Relaxed structures: Pt3Au2Cu

Films of Pt3Au2Cu with (100) faces were cut to different thicknesses. Each has the bulk's composition, and bare surfaces. Indices refer to the conventional cell of the ordered crystal (C2/m). The in-plane lattice was held at the bulk's, and all atoms relaxed.

Pt3Au2Cu (C2/m), relaxed in PBEsol (Quantum ESPRESSO):
{"group": "C2/m", "cell": {"a": 9.354, "b": 2.774, "c": 7.656, "beta": 114.76}, "sites": [["Au", "4i", 0.166, 0, 0.3207], ["Cu", "2b", 0, 0.5, 0], ["Pt", "2d", 0, 0.5, 0.5], ["Pt", "4i", 0.1597, 0, 0.8414]]}

The (100) surface of Pt3Au2Cu (C2/m), 4.2 Å film, relaxed in PBEsol (Quantum ESPRESSO):
6
Lattice="7.6566 0 0 0 2.7744 0 0 0 15.8147" pbc="T T F"
Au 3.702 1.387 6.407
Pt 0.085 1.387 6.693
Cu 1.959 0 7.907
Pt 5.787 0 7.907
Pt 3.833 1.387 9.121
Au 0.216 1.387 9.408

The (100) surface of Pt3Au2Cu (C2/m), 8.5 Å film, relaxed in PBEsol (Quantum ESPRESSO):
12
Lattice="7.6566 0 0 0 2.7744 0 0 0 20.0608" pbc="T T F"
Au 3.601 1.387 6.477
Pt 0.119 1.387 6.676
Pt 5.723 0 7.779
Cu 1.938 0 7.964
Pt 3.818 1.387 9.253
Au 0.12 1.387 9.363
Au 5.757 0 10.698
Pt 2.059 0 10.808
Cu 3.939 1.387 12.097
Pt 0.154 1.387 12.281
Pt 5.758 0 13.385
Au 2.276 0 13.583

The (100) surface of Pt3Au2Cu (C2/m), 12.7 Å film, relaxed in PBEsol (Quantum ESPRESSO):
18
Lattice="7.6566 0 0 0 2.7744 0 0 0 24.3069" pbc="T T F"
Au 3.548 1.387 6.47
Pt 0.163 1.387 6.7
Pt 5.721 0 7.721
Cu 1.942 0 8.008
Pt 3.856 1.387 9.231
Au 0.059 1.387 9.37
Pt 2.087 0 10.765
Au 5.693 0 10.762
Pt 0.09 1.387 12.153
Cu 3.918 1.387 12.153
Au 2.143 0 13.545
Pt 5.749 0 13.542
Au 0.121 1.387 14.937
Pt 3.98 1.387 15.076
Cu 5.894 0 16.299
Pt 2.115 0 16.586
Pt 0.017 1.387 17.607
Au 4.288 1.387 17.837

The (100) surface of Pt3Au2Cu (C2/m), 17.0 Å film, relaxed in PBEsol (Quantum ESPRESSO):
24
Lattice="7.6566 0 0 0 2.7744 0 0 0 28.553" pbc="T T F"
Au 3.568 1.387 6.472
Pt 0.158 1.387 6.698
Pt 5.727 0 7.729
Cu 1.945 0 7.997
Pt 3.851 1.387 9.233
Au 0.073 1.387 9.369
Pt 2.095 0 10.779
Au 5.693 0 10.755
Pt 0.091 1.387 12.149
Cu 3.911 1.387 12.162
Pt 5.767 0 13.523
Au 2.103 0 13.558
Au 0.035 1.387 14.995
Pt 4.028 1.387 15.03
Pt 2.047 0 16.404
Cu 5.885 0 16.391
Pt 0.044 1.387 17.774
Au 4.102 1.387 17.798
Au 2.065 0 19.184
Pt 5.944 0 19.32
Cu 0.193 1.387 20.556
Pt 4.068 1.387 20.824
Pt 1.981 0 21.855
Au 6.227 0 22.081
